Relaxed structures: WO3

In WO3, every O atom was replaced by S or Se. Each began in the structure of WO3, and the atoms and the lattice relaxed within its symmetry.

WO3 (P4/nmm), relaxed in LDA (GPAW):
{"group": "P4/nmm", "origin": 2, "cell": {"a": 5.258, "c": 3.894}, "sites": [["O", "2c", 0.25, 0.25, 0.5127], ["O", "4d", 0, 0, 0], ["W", "2c", 0.25, 0.25, 0.0681]]}

WSe3 (P4/nmm), unstable to distortion according to a learned potential, relaxed in LDA (GPAW) (doubtful: it relaxed to a cell whose proportions differ from the given one's by over 8%):
{"group": "P4/nmm", "origin": 2, "cell": {"a": 6.576, "c": 5.787}, "sites": [["Se", "2c", 0.25, 0.25, 0.4941], ["Se", "4d", 0, 0, 0], ["W", "2c", 0.25, 0.25, 0.1069]]}
